Co5Hg (Cmmm)

This crystal was modelled from Fe5Zn (Cmmm) by replacing Zn by Hg, then replacing Fe by Co.

The geometry is from PBEsol (our DFT code, 420 eV cutoff) under symmetry constraints. Single-point runs followed with mBEEF (VASP). Values from the machine-learned potential MACE-MPA-0 and r2SCAN (our DFT code) follow a separate relaxation.

Computing times, on virtual CPUs of a shared AMD EPYC server
Method | k-points | One run
PBEsol (our DFT code) | 9×9×12 | 1.8 min on 1 CPU
mBEEF (VASP) | 9×9×12 | not given
r2SCAN (our DFT code) | 9×9×12 | 80 s on 1 CPU
MACE-MPA-0 | n/a | under 1 s on 1 CPU
PBEsol+DMFT (w2dynamics) | 10×10×10 | not given
One run is the wall time to compute the 6-atom cell from scratch, at fixed geometry with those k-points, plus any analysis of its bands, orbitals and charges, which differs between methods. DMFT's k-points and times are for primitive cells, which can have fewer atoms, and one run covers its bands and all the iterations of its loop.

The cell's proportions changed by 35% as it relaxed. mBEEF is a meta-GGA that was fitted to molecules, solids and adsorption together. The density of states is a broadened average over interpolated bands, and can be 20% or more from the value at the Fermi level itself. Bulk Co5Hg was computed with parallel spins. At its relaxed geometry under PBEsol, the lower of two antiparallel starts ends about 60 meV per magnetic atom higher, and no other order was tried.

Orthorhombic, Cmmm (No. 65), with a = 3.641 Å, b = 10.698 Å, c = 3.654 Å
Co 2a (0, 0, 0), 4i (0, 0.3228, 0), 4j (0, 0.1790, 1/2)
Hg 2c (0, 1/2, 1/2)

Property | PBEsol | MACE-MPA-0 | mBEEF | r2SCAN
Formation energy (eV/atom) | 0.228 | 0.270 | n/a | 0.225
Spin moment per atom (μB) | 1.29 | n/a | 1.44 | 1.52
Volume per atom (Å³) | 11.86 | 12.63 | n/a | 12.40
Bulk modulus (GPa) | 198 | 167 | n/a | 163
Density of states at E_F (states/eV per atom) | 1.12 | n/a | 0.67 | 0.77
Shear modulus (GPa) | 84 | 71 | n/a | 45
Debye temperature from elasticity (K) | 394 | 365 | n/a | 294
Highest phonon at Γ (cm⁻¹) | 275 | 220 | n/a | 247

It has no band gap in PBEsol, and the states at the Fermi level are mainly Co d. Dynamical mean-field theory (PBEsol+DMFT in w2dynamics; U = 7.3 eV and J = 0.88 eV on Co d) describes the paramagnet at 600 K. Such results depend on U and J. The paramagnet is a metal whose quasiparticles are damped, so its mass enhancement is rough. It has a mass enhancement of 2.9 and unscreened d moments of up to 1.2 μB.

At 0 K, PBEsol finds no imaginary vibration at the zone centre. In PBEsol it is unstable against its elements.